Relaxed structures: As2SSe2

Biaxial strain was applied to As2SSe2 in the (0001) plane. Positive strain is tensile. Indices refer to the conventional cell of the ordered crystal (R-3m). The atoms and the rest of the lattice relaxed, so that the only stress is the imposed one.

As2SSe2 (R-3m), relaxed in r2SCAN+D3(BJ) (our DFT code):
{"group": "R-3m", "cell": {"a": 3.71, "c": 27.706}, "sites": [["As", "6c", 0, 0, 0.3923], ["S", "3a", 0, 0, 0], ["Se", "6c", 0, 0, 0.2213]]}

As2SSe2 (R-3m), relaxed in LDA (our DFT code):
{"group": "R-3m", "cell": {"a": 3.681, "c": 26.525}, "sites": [["As", "6c", 0, 0, 0.3937], ["S", "3a", 0, 0, 0], ["Se", "6c", 0, 0, 0.2174]]}

As2SSe2 (R-3m), relaxed in vdW-DF-cx (SIESTA):
{"group": "R-3m", "cell": {"a": 3.752, "c": 27.125}, "sites": [["As", "6c", 0, 0, 0.3934], ["S", "3a", 0, 0, 0], ["Se", "6c", 0, 0, 0.2175]]}

As2SSe2 (R-3m), -3% biaxial strain in the (0001) plane, relaxed in r2SCAN+D3(BJ) (our DFT code):
{"group": "R-3m", "cell": {"a": 3.598, "c": 28.402}, "sites": [["As", "6c", 0, 0, 0.3921], ["S", "3a", 0, 0, 0], ["Se", "6c", 0, 0, 0.2215]]}

As2SSe2 (R-3m), -3% biaxial strain in the (0001) plane, relaxed in rVV10 (VASP):
{"group": "R-3m", "cell": {"a": 3.702, "c": 28.461}, "sites": [["As", "6c", 0, 0, 0.3935], ["S", "3a", 0, 0, 0], ["Se", "6c", 0, 0, 0.219]]}

As2SSe2 (R-3m), -3% biaxial strain in the (0001) plane, relaxed in LDA (our DFT code):
{"group": "R-3m", "cell": {"a": 3.571, "c": 27.376}, "sites": [["As", "6c", 0, 0, 0.3932], ["S", "3a", 0, 0, 0], ["Se", "6c", 0, 0, 0.2182]]}

As2SSe2 (R-3m), -3% biaxial strain in the (0001) plane, relaxed in HSE06+D3(BJ) (VASP):
{"group": "R-3m", "cell": {"a": 3.546, "c": 27.415}, "sites": [["As", "6c", 0, 0, 0.3932], ["S", "3a", 0, 0, 0], ["Se", "6c", 0, 0, 0.2187]]}

As2SSe2 (R-3m), -3% biaxial strain in the (0001) plane, relaxed in vdW-DF-cx (SIESTA):
{"group": "R-3m", "cell": {"a": 3.639, "c": 28.053}, "sites": [["As", "6c", 0, 0, 0.3929], ["S", "3a", 0, 0, 0], ["Se", "6c", 0, 0, 0.2185]]}

As2SSe2 (R-3m), -1.5% biaxial strain in the (0001) plane, relaxed in r2SCAN+D3(BJ) (our DFT code):
{"group": "R-3m", "cell": {"a": 3.654, "c": 28.06}, "sites": [["As", "6c", 0, 0, 0.3922], ["S", "3a", 0, 0, 0], ["Se", "6c", 0, 0, 0.2214]]}

As2SSe2 (R-3m), -1.5% biaxial strain in the (0001) plane, relaxed in rVV10 (VASP):
{"group": "R-3m", "cell": {"a": 3.76, "c": 28.06}, "sites": [["As", "6c", 0, 0, 0.3938], ["S", "3a", 0, 0, 0], ["Se", "6c", 0, 0, 0.2187]]}

As2SSe2 (R-3m), -1.5% biaxial strain in the (0001) plane, relaxed in LDA (our DFT code):
{"group": "R-3m", "cell": {"a": 3.626, "c": 26.954}, "sites": [["As", "6c", 0, 0, 0.3934], ["S", "3a", 0, 0, 0], ["Se", "6c", 0, 0, 0.2179]]}

As2SSe2 (R-3m), -1.5% biaxial strain in the (0001) plane, relaxed in HSE06+D3(BJ) (VASP):
{"group": "R-3m", "cell": {"a": 3.601, "c": 27.083}, "sites": [["As", "6c", 0, 0, 0.3933], ["S", "3a", 0, 0, 0], ["Se", "6c", 0, 0, 0.2187]]}

As2SSe2 (R-3m), -1.5% biaxial strain in the (0001) plane, relaxed in vdW-DF-cx (SIESTA):
{"group": "R-3m", "cell": {"a": 3.696, "c": 27.564}, "sites": [["As", "6c", 0, 0, 0.3932], ["S", "3a", 0, 0, 0], ["Se", "6c", 0, 0, 0.2179]]}

As2SSe2 (R-3m), +1.5% biaxial strain in the (0001) plane, relaxed in r2SCAN+D3(BJ) (our DFT code):
{"group": "R-3m", "cell": {"a": 3.765, "c": 27.338}, "sites": [["As", "6c", 0, 0, 0.3924], ["S", "3a", 0, 0, 0], ["Se", "6c", 0, 0, 0.2211]]}

As2SSe2 (R-3m), +1.5% biaxial strain in the (0001) plane, relaxed in rVV10 (VASP):
{"group": "R-3m", "cell": {"a": 3.874, "c": 27.202}, "sites": [["As", "6c", 0, 0, 0.3944], ["S", "3a", 0, 0, 0], ["Se", "6c", 0, 0, 0.2178]]}

As2SSe2 (R-3m), +1.5% biaxial strain in the (0001) plane, relaxed in LDA (our DFT code):
{"group": "R-3m", "cell": {"a": 3.737, "c": 26.07}, "sites": [["As", "6c", 0, 0, 0.394], ["S", "3a", 0, 0, 0], ["Se", "6c", 0, 0, 0.2168]]}

As2SSe2 (R-3m), +1.5% biaxial strain in the (0001) plane, relaxed in HSE06+D3(BJ) (VASP):
{"group": "R-3m", "cell": {"a": 3.71, "c": 26.404}, "sites": [["As", "6c", 0, 0, 0.3934], ["S", "3a", 0, 0, 0], ["Se", "6c", 0, 0, 0.2186]]}

As2SSe2 (R-3m), +1.5% biaxial strain in the (0001) plane, relaxed in vdW-DF-cx (SIESTA):
{"group": "R-3m", "cell": {"a": 3.808, "c": 26.662}, "sites": [["As", "6c", 0, 0, 0.3937], ["S", "3a", 0, 0, 0], ["Se", "6c", 0, 0, 0.2171]]}

As2SSe2 (R-3m), +3% biaxial strain in the (0001) plane, relaxed in r2SCAN+D3(BJ) (our DFT code):
{"group": "R-3m", "cell": {"a": 3.821, "c": 26.945}, "sites": [["As", "6c", 0, 0, 0.3927], ["S", "3a", 0, 0, 0], ["Se", "6c", 0, 0, 0.2208]]}

As2SSe2 (R-3m), +3% biaxial strain in the (0001) plane, relaxed in rVV10 (VASP):
{"group": "R-3m", "cell": {"a": 3.931, "c": 26.743}, "sites": [["As", "6c", 0, 0, 0.3948], ["S", "3a", 0, 0, 0], ["Se", "6c", 0, 0, 0.2172]]}

As2SSe2 (R-3m), +3% biaxial strain in the (0001) plane, relaxed in LDA (our DFT code):
{"group": "R-3m", "cell": {"a": 3.792, "c": 25.631}, "sites": [["As", "6c", 0, 0, 0.3943], ["S", "3a", 0, 0, 0], ["Se", "6c", 0, 0, 0.2163]]}

As2SSe2 (R-3m), +3% biaxial strain in the (0001) plane, relaxed in HSE06+D3(BJ) (VASP):
{"group": "R-3m", "cell": {"a": 3.765, "c": 26.038}, "sites": [["As", "6c", 0, 0, 0.3936], ["S", "3a", 0, 0, 0], ["Se", "6c", 0, 0, 0.2184]]}

As2SSe2 (R-3m), +3% biaxial strain in the (0001) plane, relaxed in vdW-DF-cx (SIESTA):
{"group": "R-3m", "cell": {"a": 3.864, "c": 26.225}, "sites": [["As", "6c", 0, 0, 0.394], ["S", "3a", 0, 0, 0], ["Se", "6c", 0, 0, 0.2167]]}

As2SSe2 (R-3m), +3% biaxial strain in the (0001) plane, other dimensions held, relaxed in r2SCAN+D3(BJ) (our DFT code):
{"group": "R-3m", "cell": {"a": 3.821, "c": 27.709}, "sites": [["As", "6c", 0, 0, 0.3915], ["S", "3a", 0, 0, 0], ["Se", "6c", 0, 0, 0.2233]]}

As2SSe2 (R-3m), +3% biaxial strain in the (0001) plane, other dimensions held, relaxed in rVV10 (VASP):
{"group": "R-3m", "cell": {"a": 3.931, "c": 27.633}, "sites": [["As", "6c", 0, 0, 0.3935], ["S", "3a", 0, 0, 0], ["Se", "6c", 0, 0, 0.2199]]}

As2SSe2 (R-3m), +3% biaxial strain in the (0001) plane, other dimensions held, relaxed in LDA (our DFT code):
{"group": "R-3m", "cell": {"a": 3.792, "c": 26.525}, "sites": [["As", "6c", 0, 0, 0.3929], ["S", "3a", 0, 0, 0], ["Se", "6c", 0, 0, 0.2194]]}

As2SSe2 (R-3m), +3% biaxial strain in the (0001) plane, other dimensions held, relaxed in HSE06+D3(BJ) (VASP):
{"group": "R-3m", "cell": {"a": 3.765, "c": 26.746}, "sites": [["As", "6c", 0, 0, 0.3925], ["S", "3a", 0, 0, 0], ["Se", "6c", 0, 0, 0.2207]]}

As2SSe2 (R-3m), +3% biaxial strain in the (0001) plane, other dimensions held, relaxed in vdW-DF-cx (SIESTA):
{"group": "R-3m", "cell": {"a": 3.864, "c": 27.113}, "sites": [["As", "6c", 0, 0, 0.3927], ["S", "3a", 0, 0, 0], ["Se", "6c", 0, 0, 0.2195]]}
